Relaxed structures: SnBiSbSe4

One point defect at a time was put into SnBiSbSe4: Sn-on-Se antisite (next to 3 Bi and 3 Sb); Sb vacancy; Se-on-Bi antisite. The perfect cell has 28 atoms. Its lattice was held, and the atoms relaxed.

A neutral Sn-on-Se antisite (next to 3 Bi and 3 Sb) in SnBiSbSe4 (R3m), 28-atom cell, relaxed in rev-vdW-DF2 (VASP):
{"group": "R3m", "cell": {"a": 8.28, "c": 39.591}, "sites": [["Bi", "3a", 0, 0, 0.5011], ["Bi", "9b", 0.1673, 0.3346, 0.8328], ["Sb", "3a", 0, 0, 0.0711], ["Sb", "9b", 0.1677, 0.3354, 0.4037], ["Se", "3a", 0, 0, 0.2156], ["Se", "3a", 0, 0, 0.3633], ["Se", "3a", 0, 0, 0.6359], ["Se", "9b", 0.0001, 0.5001, 0.366], ["Se", "9b", 0.0005, 0.5002, 0.2094], ["Se", "9b", 0.1671, 0.3342, 0.1191], ["Se", "9b", 0.1674, 0.3348, 0.969], ["Sn", "3a", 0, 0, 0.7858], ["Sn", "3a", 0, 0, 0.933], ["Sn", "9b", 0.0017, 0.5008, 0.9313]]}

A neutral Sb vacancy in SnBiSbSe4 (R3m), 28-atom cell, relaxed in rev-vdW-DF2 (VASP):
{"group": "R3m", "cell": {"a": 8.28, "c": 39.591}, "sites": [["Bi", "3a", 0, 0, 0.9975], ["Bi", "9b", 0.1673, 0.3346, 0.333], ["Sb", "9b", 0.1735, 0.347, 0.9008], ["Se", "3a", 0, 0, 0.1355], ["Se", "3a", 0, 0, 0.2868], ["Se", "3a", 0, 0, 0.7104], ["Se", "3a", 0, 0, 0.8649], ["Se", "9b", 0.0007, 0.5003, 0.1346], ["Se", "9b", 0.0019, 0.501, 0.2893], ["Se", "9b", 0.0033, 0.5016, 0.8673], ["Se", "9b", 0.1672, 0.3344, 0.045], ["Sn", "3a", 0, 0, 0.4304], ["Sn", "9b", 0.1679, 0.3359, 0.7646]]}

A neutral Se-on-Bi antisite in SnBiSbSe4 (R3m), 28-atom cell, relaxed in rev-vdW-DF2 (VASP):
28
Lattice="-4.14 7.1706 0 -8.28 0 0 4.14 -2.3902 13.197" pbc="T T T"
Bi -6.208 3.538 0.035
Bi -2.085 3.538 0.035
Bi -0.006 0.039 0.17
Se -6.15 1.133 1.799
Se -2.142 1.133 1.799
Se -8.286 4.653 1.932
Se -4.146 4.764 1.904
Sb -8.286 2.392 3.603
Sb -4.146 2.366 3.848
Sb -10.378 5.939 3.816
Sb -6.194 5.939 3.816
Se -0.006 -0.104 5.278
Se -4.146 -0.011 5.326
Se -6.229 3.536 5.26
Se -2.063 3.536 5.26
Se -4.146 4.779 7.843
Se -8.286 4.911 7.815
Se -6.289 1.257 7.907
Se -2.004 1.257 7.907
Sn -2.045 -1.171 9.317
Sn 2.033 -1.171 9.317
Sn -4.146 2.41 9.334
Sn -0.006 2.487 9.354
Se -0.006 0.314 11.386
Se -4.146 -0.024 11.583
Se -6.115 3.642 11.587
Se -2.177 3.642 11.587
Se -4.146 4.561 12.816
